Trigonal Zn4Sn3Se5Te2 from first principles

This crystal was built from Pb4Sn3Se5Te2 (R3m; itself made from PbSe by substitution) by replacing Pb by Zn.

How was it computed?
PBEsol: plane-wave DFT (VASP), gave the structure

Computing times, on virtual CPUs of a shared Intel Xeon server
Method | k-points | One run
PBEsol (VASP) | 8×8×8 | 4.7 min on 12 CPUs
r2SCAN (VASP) | 8×8×8 | 9.2 min on 16 CPUs
HSE06 (VASP) | 4×4×4 | 1.9 h on 16 CPUs
One run is the wall time to compute the 14-atom cell from scratch, at fixed geometry with those k-points, plus any analysis of its bands, orbitals and charges, which differs between methods. Semilocal runs correct the energies, forces and stresses of HSE06 (VASP) for a coarse k-mesh, and a single run's time leaves them out.

A machine-learned potential finds that this structure, once disturbed, distorts and gains at least 127 meV per atom.

Where are the atoms?
The crystal is trigonal (R3m). Its primitive cell in POSCAR format:
Zn4Sn3Se5Te2
1.0
-3.9995 0 0
1.9997 -3.4636 0
1.9997 1.1545 23.0338
Se Sn Te Zn
5 3 2 4
Direct
0.2828 0.6414 0.9241
0.8674 0.9337 0.8011
0.4288 0.2144 0.6432
0.0154 0.5077 0.5232
0.1269 0.0635 0.1904
0.15 0.575 0.725
0.296 0.148 0.444
0.8449 0.4225 0.2674
0.5709 0.7855 0.3564
0.7064 0.3532 0.0596
0.992 0.996 0.988
0.577 0.2885 0.8654
0.7236 0.8618 0.5854
0.4178 0.7089 0.1267

What does the calculation predict?
Property | PBEsol
Formation energy (eV/atom) | −0.336
Volume per atom (Å³) | 22.79

It has no band gap in PBEsol. It has none in HSE06 either. The machine-learned potential SevenNet-l3i5 has no result, as it relaxes the crystal to another structure.